Trigonal CoPtTe2 from first principles

This crystal was modelled from PdPtTe2 (P-3m1; itself made from PdTe by substitution) by replacing Pd by Co.

How was it computed?
VASP relaxed the cell in PBE, with PBE PAW potentials (Co, Te, Pt), a 500 eV cutoff, Gaussian smearing of 0.1 eV. A copy was also relaxed with the machine-learned potential PET-OMat-S.

Computing times, on virtual CPUs of a shared Intel Xeon (Granite Rapids) server
Method | k-points | One run
PBE (VASP) | 10×10×7 | not given
r2SCAN (our DFT code) | 10×10×7 | 82 s on 1 CPU
PET-OMat-S | n/a | under 1 s on 1 CPU
One run is the wall time to compute the 4-atom cell from scratch, at fixed geometry with those k-points, plus any analysis of its bands, orbitals and charges, which differs between methods.

The density of states is a broadened average over interpolated bands, and can be 20% or more from the value at the Fermi level itself. The properties listed below are for a state with no moment on Co. The Fermi velocity is from interpolated bands, which at times puts it 10 to 20% too low.

Where are the atoms?
{"space_group": "P-3m1 (No. 164)", "abc_angstrom": [4.107, 4.107, 5.45], "angles": [90, 90, 120], "sites": [["Co", "1a", 0, 0, 0], ["Te", "2d", 0.3333, 0.6667, 0.2221], ["Pt", "1b", 0, 0, 0.5]]}

What is known of its stability?
At 0 K, PET-OMat-S finds no imaginary vibration in a supercell of 32 atoms.

What does the calculation predict?
Property | Method and value
Formation energy (eV/atom) | PBE gives −0.116, PET-OMat-S gives −0.138
Volume per atom (Å³) | PBE gives 19.91, PET-OMat-S gives 19.91
Bulk modulus (GPa) | PET-OMat-S gives 104
Density of states at E_F (states/eV per atom) | PBE gives 0.76
Mean Fermi velocity (10⁵ m/s) | PBE gives 4.0

It has no band gap in PBE.